CePdAl3 (I4mm)

The starting structure is a calculated one from the Open Quantum Materials Database.

How was it computed?
Structure relaxed by r2SCAN in our DFT code. Also run on that structure: the hybrid HSE06 (our DFT code). Relaxed separately: PBEsol (our DFT code).

Computing times, on virtual CPUs of a shared Intel Xeon server
Method | k-points | One run
r2SCAN (our DFT code) | 9×9×9 | 76 s on 2 CPUs
r2SCAN (VASP) | 9×9×9 | not given
PBEsol (our DFT code) | 9×9×9 | 48 s on 1 CPU
r2SCAN+D3(BJ) (our DFT code) | 9×9×9 | 1.7 min on 1 CPU
MS-PBEl (VASP) | 9×9×9 | not given
HSE06 (our DFT code) | 9×9×9 | 5.1 min on 8 CPUs
One run is the wall time to compute the 5-atom cell from scratch, at fixed geometry with those k-points, plus any analysis of its bands, orbitals and charges, which differs between methods.

HSE06 tends to make a metal's bands too wide and its moments too large, so a GGA is often nearer to measurement. The density of states is a broadened average over interpolated bands, and can be 20% or more from the value at the Fermi level itself.

Where are the atoms?
data_CePdAl3
_symmetry_space_group_name_H-M 'I4mm'
_symmetry_Int_Tables_number 107
_cell_length_a 4.272
_cell_length_b 4.272
_cell_length_c 10.675
_cell_angle_alpha 90
_cell_angle_beta 90
_cell_angle_gamma 90
loop_
_atom_site_label
_atom_site_fract_x
_atom_site_fract_y
_atom_site_fract_z
Al1 0 0 0.413
Al2 0 0.5 0.257
Pd1 0 0 0.6398
Ce1 0 0 0.9957

What does the calculation predict?
Formation energy (eV/atom): r2SCAN gives −0.687, PBEsol gives −0.623
Volume per atom (Å³): r2SCAN gives 19.48, PBEsol gives 19.18
Bulk modulus (GPa): PBEsol gives 97
Density of states at E_F (states/eV per atom): r2SCAN gives 1.28, HSE06 gives 0.45, PBEsol gives 1.80
Shear modulus (GPa): PBEsol gives 46
Debye temperature from elasticity (K): PBEsol gives 353

It has no band gap in r2SCAN, and the states at the Fermi level are mainly Ce f. It has none in HSE06 either.

What has been measured?
The measured lattice constant a is 4.343 Å (quoted by Kumar et al., 2023; one of 2 reports), while r2SCAN gives 4.272 Å. The measured lattice constant c is 10.578 Å (quoted by Kumar et al., 2023; one of 2 reports), while r2SCAN gives 10.675 Å. The measured volume per atom is 19.99 Å³ (Franz et al., 2016), while r2SCAN gives 19.48 Å³.

What is known of its stability?
At 0 K, PBEsol finds no imaginary vibration at the zone centre.